Relaxed structures: In3N2As

One point defect at a time was put into In3N2As: N vacancy (site 4 of 4); As vacancy (site 1 of 2). The perfect cell has 36 atoms. Its lattice was held, and the atoms relaxed.

A neutral N vacancy (site 4 of 4) in In3N2As (Cm), 36-atom cell, relaxed in r2SCAN:
35
Lattice="2.3192 0 -8.575 -7.0686 -5.6711 -0.0089 -7.0686 5.6711 -0.0089" pbc="T T T"
N -1.786 -1.874 -7.667
N -8.833 0 -7.73
N -1.786 1.874 -7.667
N -4.712 -3.783 -7.313
N -4.743 0 -7.337
N -4.712 3.783 -7.313
In -10.762 0 -6.652
In -6.864 -3.793 -6.643
In -3.766 -1.875 -6.636
In -6.865 0 -6.646
In -3.766 1.875 -6.636
In -6.864 3.793 -6.643
As -7.147 -1.895 -4.936
As 0.102 0 -4.892
As -7.147 1.895 -4.936
N -3.489 -1.817 -4.471
N -3.489 1.817 -4.471
In -9.604 -1.927 -4.073
In -9.604 1.927 -4.073
In -2.36 0 -4.003
In -5.224 -1.864 -3.14
In -12.088 0 -3.117
In -5.224 1.864 -3.14
N -5.317 -3.767 -1.958
N -5.355 0 -1.95
N -5.317 3.767 -1.958
As -8.837 -1.915 -1.551
As -8.837 1.915 -1.551
As -1.769 0 -1.466
In -7.213 -3.794 -0.929
In -7.27 0 -0.937
In -7.213 3.794 -0.929
In -11.066 -1.923 -0.227
In -4.041 0 -0.218
In -11.066 1.923 -0.227

A neutral N vacancy (site 4 of 4) in In3N2As (Cm), 36-atom cell, relaxed in PBEsol:
35
Lattice="2.3112 0 -8.5728 -7.0633 -5.6226 -0.0141 -7.0633 5.6226 -0.0141" pbc="T T T"
N -8.812 0 -7.729
N -1.786 -1.86 -7.65
N -1.786 1.86 -7.65
N -4.756 0 -7.356
N -4.727 -3.754 -7.318
N -4.727 3.754 -7.318
In -6.861 -3.763 -6.653
In -6.861 3.763 -6.653
In -3.778 -1.861 -6.644
In -10.736 0 -6.631
In -6.859 0 -6.648
In -3.778 1.861 -6.644
As -7.159 -1.885 -4.899
As 0.109 0 -4.851
As -7.159 1.885 -4.899
N -3.504 -1.801 -4.486
N -3.504 1.801 -4.486
In -9.658 -1.861 -4.134
In -9.658 1.861 -4.134
In -2.369 0 -4.02
In -5.211 -1.848 -3.129
In -12.043 0 -3.102
In -5.211 1.848 -3.129
N -5.3 -3.731 -1.943
N -5.345 0 -1.939
N -5.3 3.731 -1.943
As -8.837 -1.916 -1.618
As -8.837 1.916 -1.618
As -1.781 0 -1.482
In -7.271 0 -0.951
In -7.187 -3.763 -0.924
In -7.187 3.763 -0.924
In -11.03 -1.907 -0.234
In -4.038 0 -0.21
In -11.03 1.907 -0.234

A neutral As vacancy (site 1 of 2) in In3N2As (Cm), 36-atom cell, relaxed in r2SCAN:
35
Lattice="2.3192 0 -8.575 -7.0686 -5.6711 -0.0089 -7.0686 5.6711 -0.0089" pbc="T T T"
N -1.75 -1.89 -7.725
N -8.828 -0.017 -7.71
N -1.76 1.907 -7.701
N -4.698 3.781 -7.364
N -4.729 -3.72 -7.305
N -4.729 -0.06 -7.305
In -10.861 0.042 -6.685
In -3.792 1.849 -6.677
In -6.846 3.781 -6.696
In -6.862 -3.734 -6.613
In -3.69 -1.89 -6.592
In -6.862 -0.047 -6.613
As -0.003 -0.012 -4.976
As -7.072 1.903 -4.985
As -7.126 -1.89 -4.813
N -10.565 0.015 -4.474
N -3.497 1.876 -4.465
N -3.4 -1.89 -4.423
In -9.609 -1.89 -4.137
In -2.388 0.021 -3.988
In -9.457 1.869 -3.997
In -5.132 -1.89 -3.117
In -12.315 0.053 -3.131
In -5.247 1.837 -3.122
N -5.28 3.781 -1.997
N -5.358 -3.753 -1.948
N -5.358 -0.027 -1.948
As -1.677 0.204 -1.465
As -8.746 1.687 -1.474
In -7.254 3.781 -0.972
In -7.3 -3.338 -0.926
In -7.3 -0.443 -0.926
In -4.006 0.01 -0.256
In -11.074 1.881 -0.265
In -11.165 -1.89 -0.207

A neutral As vacancy (site 1 of 2) in In3N2As (Cm), 36-atom cell, relaxed in PBEsol:
35
Lattice="2.3112 0 -8.5728 -7.0633 -5.6226 -0.0141 -7.0633 5.6226 -0.0141" pbc="T T T"
N -1.764 -1.874 -7.717
N -8.826 -0.025 -7.727
N -1.762 1.899 -7.713
N -4.722 3.748 -7.356
N -4.736 -3.7 -7.31
N -4.736 -0.048 -7.31
In -10.837 0.021 -6.69
In -3.774 1.853 -6.675
In -6.853 3.748 -6.722
In -6.866 -3.707 -6.646
In -3.705 -1.874 -6.595
In -6.866 -0.042 -6.646
As -0.019 -0.013 -4.961
As -7.082 1.887 -4.975
As -7.137 -1.874 -4.815
N -10.565 0.011 -4.48
N -3.502 1.863 -4.466
N -3.412 -1.874 -4.43
In -9.6 -1.874 -4.037
In -2.403 0.022 -3.979
In -9.467 1.852 -3.993
In -5.142 -1.874 -3.128
In -12.31 0.05 -3.141
In -5.247 1.824 -3.127
N -5.36 -3.722 -1.954
N -5.36 -0.027 -1.954
N -5.277 3.748 -2.004
As -1.678 0.189 -1.462
As -8.741 1.685 -1.476
In -7.218 3.748 -0.96
In -7.299 -3.312 -0.93
In -7.299 -0.437 -0.93
In -11.034 -1.874 -0.298
In -4.009 0.01 -0.264
In -11.072 1.864 -0.278
